Relaxed structures: V5Au7

In V5Au7, every V atom was replaced by Ti, Mn or Ta. Each began in the structure of V5Au7, and the atoms and the lattice relaxed within its symmetry.

V5Au7 (C2/m), spin-polarized, relaxed in r2SCAN (VASP):
{"group": "C2/m", "cell": {"a": 8.993, "b": 3.956, "c": 11.57, "beta": 108.13}, "sites": [["Au", "2c", 0, 0, 0.5], ["Au", "4i", 0.1581, 0.5, 0.1711], ["Au", "4i", 0.1671, 0.5, 0.9147], ["Au", "4i", 0.173, 0.5, 0.6597], ["V", "2a", 0, 0, 0], ["V", "4i", 0.0035, 0, 0.7454], ["V", "4i", 0.1646, 0.5, 0.4182]]}

Ti5Au7 (C2/m), spin-polarized, relaxed in PBEsol (VASP):
{"group": "C2/m", "cell": {"a": 9.022, "b": 3.973, "c": 11.479, "beta": 108.8}, "sites": [["Au", "2c", 0, 0, 0.5], ["Au", "4i", 0.1577, 0.5, 0.1687], ["Au", "4i", 0.1675, 0.5, 0.9158], ["Au", "4i", 0.1751, 0.5, 0.6629], ["Ti", "2a", 0, 0, 0], ["Ti", "4i", 0.0061, 0, 0.7476], ["Ti", "4i", 0.1684, 0.5, 0.4232]]}

Mn5Au7 (C2/m), spin-polarized, relaxed in PBEsol (VASP):
{"group": "C2/m", "cell": {"a": 8.786, "b": 3.932, "c": 11.401, "beta": 106.35}, "sites": [["Au", "2c", 0, 0, 0.5], ["Au", "4i", 0.1542, 0.5, 0.1714], ["Au", "4i", 0.1698, 0.5, 0.9152], ["Au", "4i", 0.1781, 0.5, 0.6591], ["Mn", "2a", 0, 0, 0], ["Mn", "4i", 0.0147, 0, 0.7495], ["Mn", "4i", 0.1608, 0.5, 0.4171]]}

Ta5Au7 (C2/m), relaxed in PBEsol (VASP) (doubtful: two programs disagree under PBEsol):
{"group": "C2/m", "cell": {"a": 9.101, "b": 4.086, "c": 11.545, "beta": 109.0}, "sites": [["Au", "2c", 0, 0, 0.5], ["Au", "4i", 0.1586, 0.5, 0.1679], ["Au", "4i", 0.1697, 0.5, 0.9199], ["Au", "4i", 0.1739, 0.5, 0.667], ["Ta", "2a", 0, 0, 0], ["Ta", "4i", 0.0048, 0, 0.7487], ["Ta", "4i", 0.1649, 0.5, 0.4189]]}

Ta5Au7 (C2/m), held on the lattice of V5Au7, relaxed in r2SCAN (VASP):
{"group": "C2/m", "cell": {"a": 9.121, "b": 3.923, "c": 11.587, "beta": 108.93}, "sites": [["Au", "2c", 0, 0, 0.5], ["Au", "4i", 0.161, 0.5, 0.1679], ["Au", "4i", 0.1695, 0.5, 0.9193], ["Au", "4i", 0.172, 0.5, 0.6657], ["Ta", "2a", 0, 0, 0], ["Ta", "4i", 0.0043, 0, 0.7488], ["Ta", "4i", 0.1642, 0.5, 0.4181]]}

Ta5Au7 (C2/m), held on the lattice of V5Au7, relaxed in PBEsol (VASP):
{"group": "C2/m", "cell": {"a": 9.03, "b": 3.801, "c": 11.446, "beta": 110.39}, "sites": [["Au", "2c", 0, 0, 0.5], ["Au", "4i", 0.1629, 0.5, 0.1683], ["Au", "4i", 0.1689, 0.5, 0.9193], ["Au", "4i", 0.1709, 0.5, 0.665], ["Ta", "2a", 0, 0, 0], ["Ta", "4i", 0.004, 0, 0.7493], ["Ta", "4i", 0.1653, 0.5, 0.4181]]}
